Relaxed structures: Sc2GaN3

Biaxial strain was applied to Sc2GaN3 in the (0001) plane. Positive strain is tensile. Indices refer to the conventional cell of the ordered crystal (P-3m1). On the cubic axes of the simpler crystal in which Sc and Ga aren't told apart, (0001) is of the type {111}. The atoms and the rest of the lattice relaxed, so that the only stress is the imposed one.

Sc2GaN3 (P-3m1), -1% biaxial strain in the (0001) plane, relaxed in PBEsol (Quantum ESPRESSO):
{"group": "P-3m1", "cell": {"a": 3.093, "c": 7.527}, "sites": [["Ga", "1a", 0, 0, 0], ["N", "1b", 0, 0, 0.5], ["N", "2d", "1/3", "2/3", 0.8426], ["Sc", "2d", "1/3", "2/3", 0.3265]]}

Sc2GaN3 (P-3m1), -0.5% biaxial strain in the (0001) plane, relaxed in PBEsol (Quantum ESPRESSO):
{"group": "P-3m1", "cell": {"a": 3.108, "c": 7.51}, "sites": [["Ga", "1a", 0, 0, 0], ["N", "1b", 0, 0, 0.5], ["N", "2d", "1/3", "2/3", 0.8424], ["Sc", "2d", "1/3", "2/3", 0.3265]]}

Sc2GaN3 (P-3m1), +0.5% biaxial strain in the (0001) plane, relaxed in PBEsol (Quantum ESPRESSO):
{"group": "P-3m1", "cell": {"a": 3.14, "c": 7.473}, "sites": [["Ga", "1a", 0, 0, 0], ["N", "1b", 0, 0, 0.5], ["N", "2d", "1/3", "2/3", 0.8422], ["Sc", "2d", "1/3", "2/3", 0.3264]]}

Sc2GaN3 (P-3m1), +1% biaxial strain in the (0001) plane, relaxed in PBEsol (Quantum ESPRESSO):
{"group": "P-3m1", "cell": {"a": 3.155, "c": 7.456}, "sites": [["Ga", "1a", 0, 0, 0], ["N", "1b", 0, 0, 0.5], ["N", "2d", "1/3", "2/3", 0.842], ["Sc", "2d", "1/3", "2/3", 0.3263]]}

Sc2GaN3 (P-3m1), +1% biaxial strain in the (0001) plane, other dimensions held, relaxed in PBEsol (Quantum ESPRESSO):
{"group": "P-3m1", "cell": {"a": 3.155, "c": 7.491}, "sites": [["Ga", "1a", 0, 0, 0], ["N", "1b", 0, 0, 0.5], ["N", "2d", "1/3", "2/3", 0.842], ["Sc", "2d", "1/3", "2/3", 0.3264]]}
